Relaxed structures: Si4GeSn3

Biaxial strain was applied to Si4GeSn3 in the (010) plane. Positive strain is tensile. Indices refer to the conventional cell of the ordered crystal (Pmm2). The atoms and the rest of the lattice relaxed, so that the only stress is the imposed one.

Si4GeSn3 (Pmm2), relaxed in rVV10 (VASP):
{"group": "Pmm2", "cell": {"a": 4.245, "b": 8.354, "c": 6.036}, "sites": [["Ge", "1c", 0.5, 0, 0.7239], ["Si", "1a", 0, 0, 0.5007], ["Si", "1b", 0, 0.5, 0.4708], ["Si", "2g", 0, 0.2436, 0.2734], ["Sn", "1d", 0.5, 0.5, 0.7255], ["Sn", "2h", 0.5, 0.2381, 0.0161]]}

Si4GeSn3 (Pmm2), relaxed in r2SCAN+SOC (our DFT code):
{"group": "Pmm2", "cell": {"a": 4.169, "b": 8.248, "c": 5.928}, "sites": [["Ge", "1c", 0.5, 0, 0.7257], ["Si", "1a", 0, 0, 0.5029], ["Si", "1b", 0, 0.5, 0.4712], ["Si", "2g", 0, 0.2433, 0.2725], ["Sn", "1d", 0.5, 0.5, 0.7266], ["Sn", "2h", 0.5, 0.2378, 0.0144]]}

Si4GeSn3 (Pmm2), relaxed in HSE06 (our DFT code):
{"group": "Pmm2", "cell": {"a": 4.167, "b": 8.244, "c": 5.919}, "sites": [["Ge", "1c", 0.5, 0, 0.726], ["Si", "1a", 0, 0, 0.5025], ["Si", "1b", 0, 0.5, 0.4715], ["Si", "2g", 0, 0.2435, 0.2722], ["Sn", "1d", 0.5, 0.5, 0.7266], ["Sn", "2h", 0.5, 0.2381, 0.0145]]}

Si4GeSn3 (Pmm2), -0.8% biaxial strain in the (010) plane, relaxed in r2SCAN (our DFT code):
{"group": "Pmm2", "cell": {"a": 4.136, "b": 8.284, "c": 5.882}, "sites": [["Ge", "1c", 0.5, 0, 0.7259], ["Si", "1a", 0, 0, 0.5024], ["Si", "1b", 0, 0.5, 0.4702], ["Si", "2g", 0, 0.2433, 0.2734], ["Sn", "1d", 0.5, 0.5, 0.7277], ["Sn", "2h", 0.5, 0.2376, 0.0135]]}

Si4GeSn3 (Pmm2), -0.8% biaxial strain in the (010) plane, relaxed in PBEsol (our DFT code):
{"group": "Pmm2", "cell": {"a": 4.129, "b": 8.26, "c": 5.859}, "sites": [["Ge", "1c", 0.5, 0, 0.7245], ["Si", "1a", 0, 0, 0.5019], ["Si", "1b", 0, 0.5, 0.4699], ["Si", "2g", 0, 0.2433, 0.2739], ["Sn", "1d", 0.5, 0.5, 0.7277], ["Sn", "2h", 0.5, 0.2372, 0.0141]]}

Si4GeSn3 (Pmm2), -0.8% biaxial strain in the (010) plane, relaxed in rVV10 (VASP):
{"group": "Pmm2", "cell": {"a": 4.211, "b": 8.393, "c": 5.987}, "sites": [["Ge", "1c", 0.5, 0, 0.7244], ["Si", "1a", 0, 0, 0.5001], ["Si", "1b", 0, 0.5, 0.4698], ["Si", "2g", 0, 0.2437, 0.2744], ["Sn", "1d", 0.5, 0.5, 0.7267], ["Sn", "2h", 0.5, 0.238, 0.0151]]}

Si4GeSn3 (Pmm2), -0.8% biaxial strain in the (010) plane, relaxed in r2SCAN+SOC (our DFT code):
{"group": "Pmm2", "cell": {"a": 4.135, "b": 8.282, "c": 5.881}, "sites": [["Ge", "1c", 0.5, 0, 0.7259], ["Si", "1a", 0, 0, 0.5023], ["Si", "1b", 0, 0.5, 0.4702], ["Si", "2g", 0, 0.2434, 0.2734], ["Sn", "1d", 0.5, 0.5, 0.7277], ["Sn", "2h", 0.5, 0.2376, 0.0135]]}

Si4GeSn3 (Pmm2), -0.8% biaxial strain in the (010) plane, relaxed in HSE06 (our DFT code):
{"group": "Pmm2", "cell": {"a": 4.133, "b": 8.278, "c": 5.872}, "sites": [["Ge", "1c", 0.5, 0, 0.7263], ["Si", "1a", 0, 0, 0.5019], ["Si", "1b", 0, 0.5, 0.4706], ["Si", "2g", 0, 0.2435, 0.2732], ["Sn", "1d", 0.5, 0.5, 0.7278], ["Sn", "2h", 0.5, 0.2379, 0.0136]]}

Si4GeSn3 (Pmm2), +0.8% biaxial strain in the (010) plane, relaxed in r2SCAN (our DFT code):
{"group": "Pmm2", "cell": {"a": 4.203, "b": 8.218, "c": 5.977}, "sites": [["Ge", "1c", 0.5, 0, 0.7254], ["Si", "1a", 0, 0, 0.5033], ["Si", "1b", 0, 0.5, 0.472], ["Si", "2g", 0, 0.2432, 0.2717], ["Sn", "1d", 0.5, 0.5, 0.7254], ["Sn", "2h", 0.5, 0.2379, 0.0153]]}

Si4GeSn3 (Pmm2), +0.8% biaxial strain in the (010) plane, relaxed in PBEsol (our DFT code):
{"group": "Pmm2", "cell": {"a": 4.196, "b": 8.182, "c": 5.954}, "sites": [["Ge", "1c", 0.5, 0, 0.7237], ["Si", "1a", 0, 0, 0.5033], ["Si", "1b", 0, 0.5, 0.4719], ["Si", "2g", 0, 0.2431, 0.2718], ["Sn", "1d", 0.5, 0.5, 0.7252], ["Sn", "2h", 0.5, 0.2374, 0.0162]]}

Si4GeSn3 (Pmm2), +0.8% biaxial strain in the (010) plane, relaxed in rVV10 (VASP):
{"group": "Pmm2", "cell": {"a": 4.279, "b": 8.318, "c": 6.084}, "sites": [["Ge", "1c", 0.5, 0, 0.7234], ["Si", "1a", 0, 0, 0.5012], ["Si", "1b", 0, 0.5, 0.4716], ["Si", "2g", 0, 0.2436, 0.2726], ["Sn", "1d", 0.5, 0.5, 0.7243], ["Sn", "2h", 0.5, 0.2382, 0.0171]]}

Si4GeSn3 (Pmm2), +0.8% biaxial strain in the (010) plane, relaxed in r2SCAN+SOC (our DFT code):
{"group": "Pmm2", "cell": {"a": 4.202, "b": 8.216, "c": 5.976}, "sites": [["Ge", "1c", 0.5, 0, 0.7254], ["Si", "1a", 0, 0, 0.5033], ["Si", "1b", 0, 0.5, 0.472], ["Si", "2g", 0, 0.2432, 0.2716], ["Sn", "1d", 0.5, 0.5, 0.7254], ["Sn", "2h", 0.5, 0.2379, 0.0153]]}

Si4GeSn3 (Pmm2), +0.8% biaxial strain in the (010) plane, relaxed in HSE06 (our DFT code):
{"group": "Pmm2", "cell": {"a": 4.2, "b": 8.214, "c": 5.967}, "sites": [["Ge", "1c", 0.5, 0, 0.7259], ["Si", "1a", 0, 0, 0.5029], ["Si", "1b", 0, 0.5, 0.4724], ["Si", "2g", 0, 0.2435, 0.2714], ["Sn", "1d", 0.5, 0.5, 0.7255], ["Sn", "2h", 0.5, 0.2383, 0.0153]]}

Si4GeSn3 (Pmm2), +1.6% biaxial strain in the (010) plane, relaxed in r2SCAN (our DFT code):
{"group": "Pmm2", "cell": {"a": 4.236, "b": 8.188, "c": 6.024}, "sites": [["Ge", "1c", 0.5, 0, 0.7251], ["Si", "1a", 0, 0, 0.5037], ["Si", "1b", 0, 0.5, 0.4727], ["Si", "2g", 0, 0.2432, 0.2709], ["Sn", "1d", 0.5, 0.5, 0.7243], ["Sn", "2h", 0.5, 0.2381, 0.0161]]}

Si4GeSn3 (Pmm2), +1.6% biaxial strain in the (010) plane, relaxed in PBEsol (our DFT code):
{"group": "Pmm2", "cell": {"a": 4.229, "b": 8.145, "c": 6.001}, "sites": [["Ge", "1c", 0.5, 0, 0.7232], ["Si", "1a", 0, 0, 0.5039], ["Si", "1b", 0, 0.5, 0.4728], ["Si", "2g", 0, 0.243, 0.2709], ["Sn", "1d", 0.5, 0.5, 0.7239], ["Sn", "2h", 0.5, 0.2376, 0.0172]]}

Si4GeSn3 (Pmm2), +1.6% biaxial strain in the (010) plane, relaxed in rVV10 (VASP):
{"group": "Pmm2", "cell": {"a": 4.313, "b": 8.283, "c": 6.132}, "sites": [["Ge", "1c", 0.5, 0, 0.723], ["Si", "1a", 0, 0, 0.5016], ["Si", "1b", 0, 0.5, 0.4723], ["Si", "2g", 0, 0.2436, 0.2719], ["Sn", "1d", 0.5, 0.5, 0.723], ["Sn", "2h", 0.5, 0.2384, 0.0181]]}

Si4GeSn3 (Pmm2), +1.6% biaxial strain in the (010) plane, relaxed in r2SCAN+SOC (our DFT code):
{"group": "Pmm2", "cell": {"a": 4.235, "b": 8.186, "c": 6.023}, "sites": [["Ge", "1c", 0.5, 0, 0.7252], ["Si", "1a", 0, 0, 0.5037], ["Si", "1b", 0, 0.5, 0.4728], ["Si", "2g", 0, 0.2432, 0.2709], ["Sn", "1d", 0.5, 0.5, 0.7244], ["Sn", "2h", 0.5, 0.2381, 0.0161]]}

Si4GeSn3 (Pmm2), +1.6% biaxial strain in the (010) plane, relaxed in HSE06 (our DFT code):
{"group": "Pmm2", "cell": {"a": 4.233, "b": 8.185, "c": 6.014}, "sites": [["Ge", "1c", 0.5, 0, 0.7257], ["Si", "1a", 0, 0, 0.5033], ["Si", "1b", 0, 0.5, 0.4731], ["Si", "2g", 0, 0.2434, 0.2707], ["Sn", "1d", 0.5, 0.5, 0.7245], ["Sn", "2h", 0.5, 0.2385, 0.0161]]}

Si4GeSn3 (Pmm2), +1.6% biaxial strain in the (010) plane, other dimensions held, relaxed in r2SCAN (our DFT code):
{"group": "Pmm2", "cell": {"a": 4.236, "b": 8.251, "c": 6.024}, "sites": [["Ge", "1c", 0.5, 0, 0.7258], ["Si", "1a", 0, 0, 0.5032], ["Si", "1b", 0, 0.5, 0.4725], ["Si", "2g", 0, 0.2433, 0.2712], ["Sn", "1d", 0.5, 0.5, 0.7251], ["Sn", "2h", 0.5, 0.2381, 0.0155]]}

Si4GeSn3 (Pmm2), +1.6% biaxial strain in the (010) plane, other dimensions held, relaxed in PBEsol (our DFT code):
{"group": "Pmm2", "cell": {"a": 4.229, "b": 8.219, "c": 6.001}, "sites": [["Ge", "1c", 0.5, 0, 0.7241], ["Si", "1a", 0, 0, 0.5033], ["Si", "1b", 0, 0.5, 0.4725], ["Si", "2g", 0, 0.2432, 0.2714], ["Sn", "1d", 0.5, 0.5, 0.7249], ["Sn", "2h", 0.5, 0.2376, 0.0163]]}

Si4GeSn3 (Pmm2), +1.6% biaxial strain in the (010) plane, other dimensions held, relaxed in rVV10 (VASP):
{"group": "Pmm2", "cell": {"a": 4.313, "b": 8.355, "c": 6.132}, "sites": [["Ge", "1c", 0.5, 0, 0.7237], ["Si", "1a", 0, 0, 0.5011], ["Si", "1b", 0, 0.5, 0.4721], ["Si", "2g", 0, 0.2437, 0.2722], ["Sn", "1d", 0.5, 0.5, 0.7239], ["Sn", "2h", 0.5, 0.2384, 0.0174]]}

Si4GeSn3 (Pmm2), +1.6% biaxial strain in the (010) plane, other dimensions held, relaxed in r2SCAN+SOC (our DFT code):
{"group": "Pmm2", "cell": {"a": 4.235, "b": 8.248, "c": 6.023}, "sites": [["Ge", "1c", 0.5, 0, 0.7258], ["Si", "1a", 0, 0, 0.5032], ["Si", "1b", 0, 0.5, 0.4726], ["Si", "2g", 0, 0.2433, 0.2712], ["Sn", "1d", 0.5, 0.5, 0.7251], ["Sn", "2h", 0.5, 0.2381, 0.0155]]}

Si4GeSn3 (Pmm2), +1.6% biaxial strain in the (010) plane, other dimensions held, relaxed in HSE06 (our DFT code):
{"group": "Pmm2", "cell": {"a": 4.233, "b": 8.244, "c": 6.014}, "sites": [["Ge", "1c", 0.5, 0, 0.7263], ["Si", "1a", 0, 0, 0.5028], ["Si", "1b", 0, 0.5, 0.473], ["Si", "2g", 0, 0.2436, 0.2709], ["Sn", "1d", 0.5, 0.5, 0.7251], ["Sn", "2h", 0.5, 0.2385, 0.0155]]}
